Mn5CuBi3 (P63/mcm)

The starting structure is that of Ti5CuSb3 (P63/mcm), with Ti replaced by Mn, and Sb replaced by Bi.

VASP relaxed the atoms and the lattice in PBE, with PBE PAW potentials (Mn_pv, Cu, Bi), a 520 eV cutoff, Gaussian smearing of 0.1 eV and 4×4×5 k-points along the computed cell's own vectors. The spins are collinear and spin–orbit coupling is left out, so no moment has an orbital part. An atom's moment is the part within a sphere round it, so the atoms' moments needn't add up to the cell's. In a test, such moments on V to Ni lay typically 0.2 to 0.4 μB from measured ordered moments. In a test, a search of spin orders like the one below ended with antiparallel spins for three in four known antiferromagnets, and with parallel ones for seven in eight ferromagnets.

Computing times, on virtual CPUs of a shared Intel Xeon server
Method | k-points | Work | Runs | Total CPU time
PBE (VASP) | 4×4×5 | 1 cell of 18 atoms, relaxed | 5 | 2.2 h
A total includes any relaxation, mostly from another method's geometry, and further runs for band edges, spin states, other properties or references, whose cells and meshes can differ.

A machine-learned potential finds that the relaxed structure, once disturbed, distorts and gains about 19 meV per atom or more. The PBE formation energy is against the pure elements, each relaxed by the same method, and has no fitted corrections. In a test on known compounds, such values lay typically 0.05 eV per atom from measured enthalpies, and over 0.18 in one case of ten.

The crystal is hexagonal (P63/mcm). Its 18-atom cell in JSON:
{"lattice_angstrom": [[8.317, 0.0, 0.0], [-4.1585, 7.2028, 0.0], [0.0, 0.0, 5.5516]], "species": ["Mn", "Mn", "Mn", "Mn", "Mn", "Mn", "Mn", "Mn", "Mn", "Mn", "Cu", "Cu", "Bi", "Bi", "Bi", "Bi", "Bi", "Bi"], "fractional": [[0.3333, 0.6667, 0.0], [0.6667, 0.3333, 0.0], [0.6667, 0.3333, 0.5], [0.3333, 0.6667, 0.5], [0.7341, 0.0, 0.75], [0.0, 0.7341, 0.75], [0.2659, 0.2659, 0.75], [0.2659, 0.0, 0.25], [0.0, 0.2659, 0.25], [0.7341, 0.7341, 0.25], [0.0, 0.0, 0.5], [0.0, 0.0, 0.0], [0.3787, 0.0, 0.75], [0.0, 0.3787, 0.75], [0.6213, 0.6213, 0.75], [0.6213, 0.0, 0.25], [0.0, 0.6213, 0.25], [0.3787, 0.3787, 0.25]]}

Spin moments in μB, in the same order of atoms:
PBE: 3.36 3.36 3.36 3.36 3.44 3.44 3.44 3.44 3.44 3.44 0.02 0.02 −0.19 −0.19 −0.19 −0.19 −0.19 −0.19

Property | Method and value
Net spin moment of the 18-atom cell | PBE gives 34.07 μB
Formation energy | PBE gives 0.416 eV/atom
Volume | PBE gives 18.48 Å³ per atom

In PBE the state given has parallel spins, and no gap or one of under 0.1 eV. Its spins started with sizes of 4 μB on Mn. The crystal was first relaxed from a start with parallel spins, and two other patterns of signs were then tried at that geometry. The first state is the one given. The nearest other had antiparallel spins that cancel, and lay 17 meV per atom of Mn above it. An order that wasn't tried may lie lower. The relaxation kept the symmetry of the atoms and their starting spins. Any distortions of under 0.02 Å were then averaged out.

As the formation energy is positive, the crystal is unstable against its elements in this method.